Relaxed structures from a DFT study of interstitial N in BaTiO3 (P4mm)

They can include metastable forms and reference structures, such as a clean host or a free molecule. Learned potentials proposed many of the starting structures, and made any amorphous part.

A periodic cell (Ba12NO36Ti12, charge +3), relaxed in DD-RSH-CAM:
61
Lattice="-3.972 -7.944 -4.1134 3.972 -7.944 4.1134 -7.944 3.972 4.1134" pbc="T T T"
Ti -5.849 -5.994 -2.054
O -2.006 -11.867 -1.966
O -4.009 -9.927 -1.97
O -2.011 -7.881 -1.968
O -5.946 -7.945 -1.921
O -8.013 -5.96 -1.932
O -3.99 -5.94 -1.909
O -2.073 -3.854 -1.936
Ba -3.961 -7.957 -0.004
Ba -8.043 -4.043 0.068
Ba -3.967 -3.976 0.053
O -5.988 -1.987 0.055
O -6.002 -9.932 0.161
O -9.976 -5.972 0.187
O -5.949 -5.999 0.162
O -1.952 -5.964 0.227
O -2.005 -1.935 0.174
O -1.963 -13.885 0.275
O -2.08 -10.012 0.29
Ti -6.106 -9.892 1.94
Ti -5.984 -5.982 1.936
Ti -5.935 -1.919 1.868
Ti -9.975 -6.051 1.961
Ti -1.992 -5.744 1.998
Ti -9.936 -2.008 1.968
Ti -1.952 -1.926 1.967
Ti -2.348 -10.253 2.055
O -7.954 -9.904 2.144
N -0.54 -8.462 2.096
O -5.97 -7.953 2.139
O -7.94 -5.965 2.117
O -3.886 -6.032 2.142
O -5.93 -4.012 2.069
O -2.007 -3.941 2.122
O -7.967 -1.95 2.076
O -4.003 -1.973 2.087
O -5.969 -0.058 2.087
O -2.03 -11.992 2.24
O -4.085 -9.972 2.192
O -0.272 -9.661 2.157
O -1.743 -8.19 2.153
O 2.021 -7.918 2.188
O 0.005 -5.908 2.186
Ba -7.861 -3.898 3.791
Ba -7.92 -11.893 4.117
Ba -7.955 -7.932 4.08
Ba -4.032 -7.931 4.141
Ba -0.038 -3.999 4.058
Ba -4.025 -3.94 4.064
Ba -7.92 -0.023 4.066
Ba -4.034 -0.018 4.121
O -1.972 -5.975 4.25
O -6.018 -9.9 4.315
O -5.983 -5.923 4.339
O -5.987 -2.001 4.306
Ba 0.13 -7.789 4.447
Ti -5.748 -5.949 6.116
Ti -1.93 -5.869 6.06
Ti -6.039 -2.07 6.08
O -3.963 -5.978 6.238
O -2.034 -4.004 6.233

A periodic cell (Ba12NO36Ti12, charge +2, net moment 1 μB), relaxed in DD-RSH-CAM:
61
Lattice="-3.972 -7.944 -4.1134 3.972 -7.944 4.1134 -7.944 3.972 4.1134" pbc="T T T"
Ti -2.268 -6.236 -2.179
Ti -6.078 -5.933 -2.193
O -1.968 -11.939 -1.958
O -4.017 -9.949 -1.957
O -7.932 -5.954 -2.002
O -4.032 -6.014 -1.98
O -2.011 -8.01 -1.945
Ba -7.939 -3.978 -0.065
Ba -4.039 -8.001 0.019
Ba -0.004 -7.935 0.007
Ba -3.976 -3.989 -0.011
O -2.009 -13.927 0.135
O -1.963 -9.972 0.126
O -2.031 -6.014 0.137
O -1.971 -2.007 0.149
O -5.995 -9.958 0.153
O -9.913 -5.969 0.225
O -5.993 -5.944 0.161
O -5.956 -1.987 0.183
Ba 0.084 -3.883 0.258
Ti -6.026 -10.039 1.94
Ti -2.015 -9.959 1.908
Ti -5.962 -5.985 1.936
Ti -1.968 -5.915 1.902
Ti -1.926 -1.925 1.949
Ti -9.842 -6.003 2.006
Ti -5.78 -1.998 1.959
N -8.446 -0.523 2.025
O -1.974 -11.952 2.109
O -5.962 -11.9 2.104
O -7.962 -9.955 2.114
O -3.939 -9.962 2.079
O 0.099 -10.027 2.118
O -1.934 -8.021 2.076
O 1.974 -7.962 2.101
O -5.983 -7.911 2.102
O 0.003 -5.971 2.094
O -4.003 -5.931 2.076
O -1.988 -4.032 2.101
O -6.035 -3.9 2.142
O -3.981 -2.025 2.107
O -5.893 -0.002 2.147
O -2.015 -0.048 2.117
O -7.963 -5.956 2.154
O -8.189 -1.824 2.169
O -9.754 -0.259 2.166
Ba -3.919 -7.914 3.768
Ba -7.929 -7.959 4.078
Ba -0.026 -7.942 4.055
Ba -3.961 -4.002 4.051
Ba -0.045 -4.001 4.104
Ba -3.953 0.002 4.089
O -6.051 -10.04 4.272
O -5.932 -5.973 4.294
O -2.009 -6.001 4.267
O -5.963 -1.97 4.279
Ti -2.076 -6.064 6.047
Ti -5.972 -5.81 6.064
Ti -5.945 -1.955 6.064
O -3.954 -5.918 6.258
Ba -4.011 -4.027 8.15

A periodic cell (Ba12NO36Ti12, charge +1, net moment 2 μB), relaxed in DD-RSH-CAM:
61
Lattice="-3.972 -7.944 -4.1134 3.972 -7.944 4.1134 -7.944 3.972 4.1134" pbc="T T T"
Ti -6.004 -5.918 -2.179
O -1.971 -11.825 -2.03
O -3.916 -9.887 -2.022
O -5.956 -7.936 -2.018
O -7.901 -5.957 -2.029
O -1.986 -7.823 -1.944
O -3.955 -5.934 -1.873
O -1.983 -3.887 -1.822
Ti -2.067 -6.006 -1.664
Ba -0.139 -11.819 -0.036
Ba -0.008 -7.969 0.037
Ba -4.04 -7.932 0.006
Ba -7.855 -4.043 -0.021
Ba -4.062 -3.903 0.029
Ba -0.012 -3.916 0.025
O -1.938 -13.872 0.143
O -1.984 -9.893 0.137
O -9.921 -5.876 0.128
O -1.994 -1.947 0.147
O -5.973 -5.965 0.186
O -1.986 -5.954 0.156
O -6.023 -1.985 0.176
Ti -6.076 -9.838 1.744
Ti -2.108 -9.878 1.947
Ti -10.017 -5.979 1.95
Ti 1.885 -10.02 1.996
O -7.898 -9.915 2.014
O -3.941 -9.929 2.022
Ti -6.058 -5.892 1.986
Ti -6.084 -1.889 1.985
Ti -2.108 -1.913 1.97
O -1.976 -11.916 2.114
O 0.039 -9.91 2.123
O -5.954 -8.024 2.083
O -1.98 -7.96 2.121
O 2.003 -7.876 2.11
O -3.922 -5.968 2.14
O -7.914 -5.937 2.127
Ti -2.086 -5.896 2.137
O 0.06 -5.934 2.118
O -5.971 -4.027 2.137
O -1.988 -4.01 2.114
O -3.956 -1.978 2.096
O -5.96 -0.04 2.1
O -7.962 -1.958 2.173
O -5.877 -10.428 3.706
Ba -4.054 0.064 4.039
Ba 3.864 -7.988 4.096
Ba -3.955 -7.888 4.103
Ba -0.035 -7.936 4.076
O -1.985 -6.002 4.141
Ba -4.071 -3.96 4.078
Ba -0.001 -3.95 4.052
O -2.001 -1.959 4.077
O -5.983 -1.971 4.234
O -5.968 -6.012 4.273
N -6.069 -9.553 4.522
Ti -2.055 -5.845 6.036
O -1.972 -4.048 5.987
Ti -6.04 -2.043 6.041
O -3.898 -5.951 6.203

A periodic cell (Ba12NO36Ti12, net moment 1 μB), relaxed in DD-RSH-CAM:
61
Lattice="-3.972 -7.944 -4.1134 3.972 -7.944 4.1134 -7.944 3.972 4.1134" pbc="T T T"
Ti -6.03 -5.98 -2.157
Ti -2.08 -9.836 -2.124
O -1.99 -11.963 -1.986
O -3.985 -9.938 -1.998
O -5.952 -7.885 -1.995
O -7.892 -5.918 -1.995
O -3.906 -5.896 -1.983
Ti -2.045 -5.819 -1.97
O -1.984 -3.867 -1.891
O -1.992 -8.097 -1.71
Ba -0.105 -11.862 -0.028
Ba -4.026 -7.936 -0.028
Ba -0.024 -7.934 -0.011
Ba -7.845 -4.048 -0.046
Ba -4.031 -3.924 -0.001
Ba -0.015 -3.899 -0.002
O -5.977 -9.891 0.066
O -5.943 -5.932 0.148
O -1.994 -5.886 0.096
O -1.994 -13.883 0.158
O -2.012 -9.982 0.173
O -9.944 -5.882 0.166
O -2.039 -1.954 0.188
O -5.983 -1.928 0.157
O -9.951 -2.809 0.51
Ti -6.063 -9.968 1.883
Ti 1.869 -9.899 1.942
Ti -2.058 -5.953 1.943
Ti -2.092 -9.95 1.954
Ti -6.038 -6.038 1.96
Ti -6.034 -2.011 1.965
Ti -2.068 -2 1.992
O -1.968 -11.87 2.138
O -5.938 -11.821 2.082
O -7.915 -9.914 2.075
O -3.933 -9.894 2.103
O 0.022 -9.889 2.109
O -5.94 -7.865 2.057
O -1.99 -7.869 2.092
O 1.969 -7.937 2.109
O -7.894 -5.957 2.113
O -3.925 -5.909 2.111
O 0.001 -5.929 2.102
O -5.974 -3.865 2.118
O -2.009 -3.935 2.116
O -7.962 -1.916 2.123
O -3.981 -1.934 2.132
O -5.962 0.105 2.131
N -5.965 -9.587 4.078
Ba 3.795 -7.998 4.062
Ba -3.942 -7.865 4.085
Ba -0.058 -7.923 4.081
Ba -4.032 -3.96 4.073
Ba -0.052 -3.969 4.073
Ba -4.032 0.03 4.079
O -5.97 -5.954 4.246
O -5.989 -1.949 4.246
O -1.987 -5.916 4.265
Ti -6.053 -1.924 6.046
Ti -2.074 -5.96 6.077
O -3.929 -5.902 6.223

A periodic cell (Ba12NO36Ti12, charge -1), relaxed in DD-RSH-CAM:
61
Lattice="-3.972 -7.944 -4.1134 3.972 -7.944 4.1134 -7.944 3.972 4.1134" pbc="T T T"
N -3.951 -5.978 -2.712
Ti -5.859 -5.984 -2.286
O -1.995 -7.912 -2.053
O -1.995 -4.002 -2.057
O -1.974 -11.886 -2.039
O -3.944 -9.938 -2.001
O -5.911 -7.931 -2.037
O -3.999 -5.979 -1.322
Ba -7.915 -4.013 -0.078
O -1.954 -9.933 0.143
Ba -3.967 -8.07 0.064
O -9.929 -5.977 0.11
Ba -3.952 -3.888 0.059
O -5.918 -2.013 0.142
O -5.937 -9.94 0.162
O -6.041 -5.966 0.197
O -1.893 -5.969 0.195
O -1.961 -2.016 0.156
Ti -10.02 -2.038 1.806
Ti -1.979 -9.975 1.937
Ti -9.926 -5.993 1.902
Ti -5.944 -5.96 1.938
Ti -1.976 -5.981 1.942
Ti -6.004 -1.992 1.946
Ti -6.005 -9.961 1.991
Ti -1.97 -1.994 1.955
O -1.931 -11.954 2.072
O -7.897 -9.952 2.115
O -3.877 -9.977 2.088
O 0.048 -9.946 2.105
O -5.938 -7.959 2.108
O -1.953 -7.964 2.12
O 1.999 -7.948 2.071
O -3.959 -5.972 2.093
O 0.028 -5.971 2.093
O -7.971 -5.923 2.1
O -5.918 -3.977 2.129
O -1.958 -3.978 2.129
O -7.862 -2 2.071
O -3.895 -1.981 2.129
O -5.932 -0.025 2.099
O -4.005 1.963 2.06
Ba -7.959 -7.879 3.958
Ba -7.957 -3.97 4.046
Ba -7.947 -0.036 4.044
O -5.791 -9.964 4.091
Ba -3.948 -7.97 4.052
Ba 0.016 -7.971 4.063
O 1.852 -5.973 4.102
Ba -3.962 -3.978 4.07
Ba 0.004 -3.986 4.066
Ba -3.952 -0.019 4.051
O -5.965 -5.977 4.219
O -1.97 -5.987 4.225
O -5.945 -1.991 4.261
Ti -5.963 -6.039 6.002
Ti -1.931 -5.99 6.016
Ti -6.01 -2.047 6.082
O -3.987 -6.02 6.165
O -1.98 -4.009 6.193
Ba -3.98 -4.105 8.08

A periodic cell (Ba12NO36Ti12, charge +2, atomic moments summing to 0.8 μB), relaxed in r2SCAN:
61
Lattice="-3.972 -7.944 -4.1134 3.972 -7.944 4.1134 -7.944 3.972 4.1134" pbc="T T T"
Ti -5.885 -6.007 -2.09
O -1.994 -11.917 -2.003
O -5.933 -7.969 -1.95
O -2.016 -7.935 -2.027
O -7.966 -5.962 -1.952
O -3.983 -5.963 -1.972
O -2.071 -3.926 -1.988
Ba -3.955 -7.967 -0.022
Ba -7.998 -4.024 0.022
Ba -3.969 -3.972 0.015
O -5.977 -9.96 0.11
O -2.051 -10.009 0.137
O -9.965 -5.986 0.118
O -5.933 -5.997 0.105
O -1.967 -5.987 0.145
O -5.986 -2.026 0.095
O -2 -1.983 0.135
O -1.975 -13.912 0.186
Ti -5.971 -5.988 1.938
Ti -9.936 -2.002 1.939
Ti -5.94 -1.952 1.922
Ti -2.25 -10.181 1.958
Ti -6.081 -9.913 1.95
N -0.461 -8.436 2.041
Ti -9.977 -6.043 1.962
Ti -1.994 -5.843 1.968
Ti -1.974 -1.973 1.98
O -4.036 -9.975 2.128
O -7.955 -9.929 2.11
O -5.953 -7.98 2.111
O 2.04 -7.958 2.143
O -3.898 -6.063 2.113
O -7.924 -5.994 2.074
O 0.003 -5.927 2.137
O -5.9 -4.032 2.066
O -2.003 -3.993 2.106
O -7.973 -1.954 2.059
O -3.974 -1.999 2.105
O -0.021 -2.019 2.112
O -5.959 -0.043 2.112
O -1.995 -11.974 2.159
O -0.199 -9.776 2.154
O -1.815 -8.157 2.159
Ba -7.898 -3.939 3.778
Ba -7.957 -7.95 4.073
Ba -3.977 -7.958 4.113
Ba -3.995 -3.981 4.076
Ba -0.042 -4.028 4.064
Ba -7.944 -0.028 4.074
Ba -4.009 -0.025 4.12
O -5.993 -9.923 4.224
O -1.979 -5.99 4.24
O -5.98 -2.022 4.233
O -5.972 -5.961 4.258
Ba 0.083 -7.866 4.398
Ti -5.813 -5.965 6.089
Ti -1.937 -5.914 6.095
Ti -6.042 -2.072 6.068
O -3.98 -6.001 6.22
O -2.017 -4.01 6.231
Ba -3.966 -3.978 8.22

A periodic cell (Ba12NO36Ti12, atomic moments summing to 0.7 μB), relaxed in r2SCAN:
61
Lattice="-3.972 -7.944 -4.1134 3.972 -7.944 4.1134 -7.944 3.972 4.1134" pbc="T T T"
Ti -5.958 -6.017 -2.153
O -2.021 -11.909 -1.991
O -3.988 -9.936 -2.003
O -5.986 -7.953 -2.016
O -2.026 -7.917 -1.995
O -7.966 -5.975 -2.012
Ti -2.059 -5.994 -1.958
O -2.024 -4.001 -1.999
O -4.059 -5.967 -1.908
Ba -0.087 -11.882 -0.011
Ba -4.01 -7.985 -0.004
Ba -0.012 -7.99 0.011
Ba -7.879 -4.142 -0.029
Ba -4.033 -3.972 0.013
Ba -0.005 -3.972 0.004
Ba -0.076 -0.093 -0.019
O -1.993 -13.922 0.112
O -2.022 -9.93 0.13
O -9.951 -5.966 0.114
O -5.984 -6.011 0.137
O -2.034 -5.97 0.077
O -6.034 -1.995 0.128
O -2.018 -2.022 0.105
Ti -5.974 -9.979 1.906
Ti -2.032 -9.965 1.986
Ti -9.959 -5.998 1.967
Ti -5.966 -6.014 1.981
Ti -1.975 -5.974 1.964
Ti -6.044 -2.028 1.999
Ti -2.042 -2.024 1.977
O -5.977 -11.919 2.108
O -2.024 -11.907 2.112
O -0.036 -9.955 2.123
O -4.028 -9.937 2.074
O -5.985 -7.96 2.117
O 1.948 -7.968 2.123
O -2.009 -7.937 2.112
O -7.983 -5.969 2.12
O -3.99 -5.971 2.104
O -0.044 -5.973 2.091
O -5.964 -4.006 2.121
O -2.003 -3.999 2.1
O -3.966 -2.007 2.107
O -5.957 0.018 2.112
O -7.837 -2 2.398
N -6.314 -9.943 4.063
Ba -0.035 -7.978 4.101
Ba -3.903 -7.82 4.076
Ba -4.007 -4 4.083
Ba -0.016 -4.005 4.088
Ba -4.003 -0.034 4.088
O -5.99 -5.987 4.245
O -1.979 -5.941 4.22
O -2.027 -2.009 4.158
O -5.931 -2.006 4.256
O -5.109 -9.95 4.581
Ti -5.994 -6.01 6.095
Ti -1.989 -5.99 6.082
Ti -5.937 -2.037 6.078
O -3.996 -5.977 6.213
O -4.026 -2.008 6.174
